SrCa3Hg2Sn2 (P-4m2)

SrCa3Hg2Sn2 was derived from Sr2HgSn (Fm-3m) by replacing 75% of the Sr by Ca in an ordered pattern.

How was it computed?
Structure relaxed by PBE in our DFT code. Also run on that structure: the hybrid HSE06@PBE (GPAW). Relaxed separately: the machine-learned potential PET-MAD-S 1.6.

Computing times, on virtual CPUs of a shared Intel Xeon (Granite Rapids) server
Method | k-points | One run
PBE (our DFT code) | 4×4×3 | 24 s on 1 CPU
HSE06@PBE (GPAW) | 3×3×2 | not given
PET-MAD-S 1.6 | n/a | under 1 s on 1 CPU
One run is the wall time to compute the 8-atom cell from scratch, at fixed geometry with those k-points, plus any analysis of its bands, orbitals and charges, which differs between methods.

Spin-orbit coupling is left out of the properties listed below, though the crystal holds Hg.

Where are the atoms?
The crystal is tetragonal (P-4m2). Its primitive cell in fractional coordinates:
a, b, c = 5.534, 5.534, 7.749 Å; α, β, γ = 90°, 90°, 90°
Ca 0.5 0 0.75
Ca 0 0.5 0.25
Ca 0 0.5 0.75
Sr 0.5 0 0.25
Sn 0 0 0.9902
Sn 0.5 0.5 0.5098
Hg 0 0 0.5118
Hg 0.5 0.5 0.9882

What is known of its stability?
At 0 K, PBE finds no imaginary vibration at the zone centre. Its PBE energy of mixing from Sr2HgSn and Ca2HgSn in the Fm-3m structure is +6 meV/atom.

What does the calculation predict?
Property | PBE | HSE06@PBE | PET-MAD-S 1.6
Band gap (eV) | 0.13 | 0.30 | n/a
Formation energy (eV/atom) | −0.661 | n/a | −0.737
Volume per atom (Å³) | 29.67 | n/a | 29.01
Bulk modulus (GPa) | 35 | n/a | 41
Shear modulus (GPa) | 26 | n/a | 35
Debye temperature from elasticity (K) | 224 | n/a | 257

The PBE gap is so narrow that the bands may be crossed or inverted.